Ni4Ag3In3 (P2/m)

The starting structure is that of Ni2In3 (P-3m1), with half of the In replaced by Ag in one ordered arrangement.

PBE: plane-wave DFT (VASP), gave the structure
MACE-MPA-0: machine-learned potential, relaxed for itself

Computing times, on virtual CPUs of a shared server
Method | k-points | One run
PBE (VASP) | 6×7×4 | 4.4 min on 2 CPUs
LAK (VASP) | 6×7×4 | 5.1 min on 16 CPUs
MACE-MPA-0 | n/a | under 1 s on 1 CPU
One run is the wall time to compute the 10-atom cell from scratch, at fixed geometry with those k-points, plus any analysis of its bands, orbitals and charges, which differs between methods.

The density of states is a broadened average over interpolated bands, and can be 20% or more from the value at the Fermi level itself. The properties listed below are for a state with no moment on Ni.

The crystal is monoclinic (P2/m). Its primitive cell in extended XYZ format, in Å:
10
Lattice="0 0.0208 5.3043 4.3968 0 0 0 7.4397 -0.0001" pbc="T T T"
Ni 2.198 6.191 0.767
Ni 0 4.921 4.62
Ni 0 2.54 0.684
Ni 2.198 1.269 4.537
Ag 2.198 6.256 3.474
Ag 0 0 0
Ag 2.198 1.204 1.83
In 0 5.165 1.974
In 0 2.296 3.33
In 2.198 3.72 0

Method | Formation energy (eV/atom) | Volume per atom (Å³) | Bulk modulus (GPa) | Density of states at E_F (states/eV per atom)
PBE | 0.052 | 17.35 | n/a | 0.60
MACE-MPA-0 | 0.047 | 17.42 | 87 | n/a

It has no band gap in PBE, and the states at the Fermi level are mainly Ni d.

At 0 K, MACE-MPA-0 finds no imaginary vibration in a supercell of 40 atoms. In PBE it is unstable against its elements.